Mo2WC3 (R32)

This crystal was derived from WC (P-6m2) by replacing 66.7% of the W by Mo in an ordered pattern.

Method
We optimised the atoms and lattice with plane-wave PBE in GPAW, keeping the symmetry. For comparison we relaxed it with the machine-learned potential PET-MAD-S 1.6.

Computing times, on virtual CPUs of a shared server
Method | k-points | One run
PBE (GPAW) | 10×10×10 | 98 s on 2 CPUs
r2SCAN (VASP) | 10×10×10 | not given
PET-MAD-S 1.6 | n/a | under 1 s on 1 CPU
One run is the wall time to compute the 6-atom cell from scratch, at fixed geometry with those k-points, plus any analysis of its bands, orbitals and charges, which differs between methods.

The formation energy's elemental references include diamond-cubic C. The plasma energy is the unscreened one, from the bands' slopes on the Fermi surface, which was sampled on a fine grid of its own, and not on the k-mesh. It is not the plasmon's energy, which is shifted by transitions between bands. Among metals that have been measured, Drude fits to optical data mostly come within 10% of such values for simple and noble metals. They are up to about 40% lower for transition metals and their compounds, and lower still for strongly correlated ones. The mean over directions is a root mean square. Spin-orbit coupling can matter with W: in tests on metals with 5d elements, it lowered the plasma energy by 5% typically and 17% at most. The product ρλ of resistivity and mean free path follows from the Fermi surface alone, which was sampled on a fine grid of its own, and not on the k-mesh. It assumes one mean free path λ for all electrons, and gives neither ρ nor λ by itself. The smaller it is, the less resistivity a thin film's or wire's surfaces add. As a guide to real films it is rough: among metals that have been measured, fits to resistivity against thickness match it for some, and are larger for most, at times tenfold. The mean over directions is a harmonic one, and can be far from the value in any one direction: here the values in the basal plane and along c differ by a factor of up to 2.0. Spin-orbit coupling can matter with W: in tests on W and Pt, it raised ρλ by 10 to 25%.

Structure
data_Mo2WC3
_symmetry_space_group_name_H-M 'R32'
_symmetry_Int_Tables_number 155
_cell_length_a 5.05
_cell_length_b 5.05
_cell_length_c 8.493
_cell_angle_alpha 90
_cell_angle_beta 90
_cell_angle_gamma 120
loop_
_atom_site_label
_atom_site_fract_x
_atom_site_fract_y
_atom_site_fract_z
C1 0 0.6651 0.5
W1 0 0 0
Mo1 0 0 0.3336

Properties
Property | PBE | PET-MAD-S 1.6
Formation energy (eV/atom) | −0.203 | −0.194
Volume per atom (Å³) | 10.42 | 10.44
Drude plasma energy (mean over directions), in eV | 3.50 | n/a
Resistivity times mean free path, ρλ (mean over directions), in 10⁻¹⁶ Ω m² | 21.8 | n/a

It has no band gap in PBE, and the states at the Fermi level are mainly Mo d and W d.

Stability
At 0 K, PET-MAD-S 1.6 finds no imaginary vibration in a supercell of 48 atoms.